Relaxed structures: InAl2B2N5

In InAl2B2N5, every In atom was replaced by Sc or Ga. Each began in the structure of InAl2B2N5, and the atoms and the lattice relaxed within its symmetry.

GaAl2B2N5 (R3m), held on the lattice of InAl2B2N5, relaxed in PBEsol:
{"group": "R3m", "cell": {"a": 2.973, "c": 37.285}, "sites": [["Al", "3a", 0, 0, 0.5957], ["Al", "3a", 0, 0, 0.8], ["B", "3a", 0, 0, 0.2008], ["B", "3a", 0, 0, 0.4051], ["Ga", "3a", 0, 0, 0.0031], ["N", "3a", 0, 0, 0.057], ["N", "3a", 0, 0, 0.2423], ["N", "3a", 0, 0, 0.4467], ["N", "3a", 0, 0, 0.647], ["N", "3a", 0, 0, 0.8523]]}
